Relaxed structures: TiTaVSi6

A uniaxial stress strained TiTaVSi6 along [010]. Positive strain is tensile. Indices refer to the conventional cell of the ordered crystal (P2). The atoms and the rest of the lattice relaxed, so that the only stress is the imposed one.

TiTaVSi6 (P2), +1% uniaxial strain along [010], relaxed in r2SCAN (VASP):
{"group": "P2", "cell": {"a": 4.655, "b": 6.544, "c": 4.681, "beta": 119.68}, "sites": [["Si", "2e", 0.1594, 0.5026, 0.3242], ["Si", "2e", 0.1658, 0.1708, 0.8402], ["Si", "2e", 0.3159, 0.8266, 0.1524], ["Ta", "1d", 0.5, 0.1651, 0.5], ["Ti", "1b", 0, 0.8355, 0.5], ["V", "1c", 0.5, 0.4994, 0]]}

TiTaVSi6 (P2), +1% uniaxial strain along [010], relaxed in PBEsol (VASP):
{"group": "P2", "cell": {"a": 4.641, "b": 6.538, "c": 4.663, "beta": 119.72}, "sites": [["Si", "2e", 0.16, 0.503, 0.326], ["Si", "2e", 0.1659, 0.1703, 0.8392], ["Si", "2e", 0.3184, 0.8267, 0.154], ["Ta", "1d", 0.5, 0.1653, 0.5], ["Ti", "1b", 0, 0.8356, 0.5], ["V", "1c", 0.5, 0.4992, 0]]}

TiTaVSi6 (P2), +2% uniaxial strain along [010], relaxed in r2SCAN (VASP):
{"group": "P2", "cell": {"a": 4.65, "b": 6.609, "c": 4.675, "beta": 119.7}, "sites": [["Si", "2e", 0.1598, 0.5026, 0.3245], ["Si", "2e", 0.1657, 0.1707, 0.8399], ["Si", "2e", 0.3163, 0.8267, 0.1532], ["Ta", "1d", 0.5, 0.1652, 0.5], ["Ti", "1b", 0, 0.8353, 0.5], ["V", "1c", 0.5, 0.4995, 0]]}

TiTaVSi6 (P2), +2% uniaxial strain along [010], relaxed in PBEsol (VASP):
{"group": "P2", "cell": {"a": 4.636, "b": 6.602, "c": 4.658, "beta": 119.73}, "sites": [["Si", "2e", 0.1603, 0.5029, 0.3261], ["Si", "2e", 0.1659, 0.1702, 0.8389], ["Si", "2e", 0.3187, 0.8268, 0.1546], ["Ta", "1d", 0.5, 0.1653, 0.5], ["Ti", "1b", 0, 0.8354, 0.5], ["V", "1c", 0.5, 0.4994, 0]]}

TiTaVSi6 (P2), +3% uniaxial strain along [010], relaxed in r2SCAN (VASP):
{"group": "P2", "cell": {"a": 4.645, "b": 6.673, "c": 4.669, "beta": 119.72}, "sites": [["Si", "2e", 0.1603, 0.5025, 0.3247], ["Si", "2e", 0.1657, 0.1707, 0.8395], ["Si", "2e", 0.3166, 0.8268, 0.1539], ["Ta", "1d", 0.5, 0.1652, 0.5], ["Ti", "1b", 0, 0.8351, 0.5], ["V", "1c", 0.5, 0.4997, 0]]}

TiTaVSi6 (P2), +3% uniaxial strain along [010], relaxed in PBEsol (VASP):
{"group": "P2", "cell": {"a": 4.631, "b": 6.667, "c": 4.653, "beta": 119.74}, "sites": [["Si", "2e", 0.1607, 0.5028, 0.3262], ["Si", "2e", 0.1658, 0.1702, 0.8386], ["Si", "2e", 0.3189, 0.8269, 0.1552], ["Ta", "1d", 0.5, 0.1654, 0.5], ["Ti", "1b", 0, 0.8352, 0.5], ["V", "1c", 0.5, 0.4996, 0]]}

TiTaVSi6 (P2), +3% uniaxial strain along [010], other dimensions held, relaxed in r2SCAN (VASP):
{"group": "P2", "cell": {"a": 4.662, "b": 6.673, "c": 4.687, "beta": 119.66}, "sites": [["Si", "2e", 0.1602, 0.5024, 0.3245], ["Si", "2e", 0.1657, 0.1708, 0.8397], ["Si", "2e", 0.3162, 0.8268, 0.1535], ["Ta", "1d", 0.5, 0.1652, 0.5], ["Ti", "1b", 0, 0.8352, 0.5], ["V", "1c", 0.5, 0.4996, 0]]}

TiTaVSi6 (P2), +3% uniaxial strain along [010], other dimensions held, relaxed in PBEsol (VASP):
{"group": "P2", "cell": {"a": 4.647, "b": 6.667, "c": 4.669, "beta": 119.7}, "sites": [["Si", "2e", 0.1606, 0.5027, 0.3261], ["Si", "2e", 0.1659, 0.1702, 0.8388], ["Si", "2e", 0.3187, 0.8269, 0.155], ["Ta", "1d", 0.5, 0.1653, 0.5], ["Ti", "1b", 0, 0.8353, 0.5], ["V", "1c", 0.5, 0.4995, 0]]}
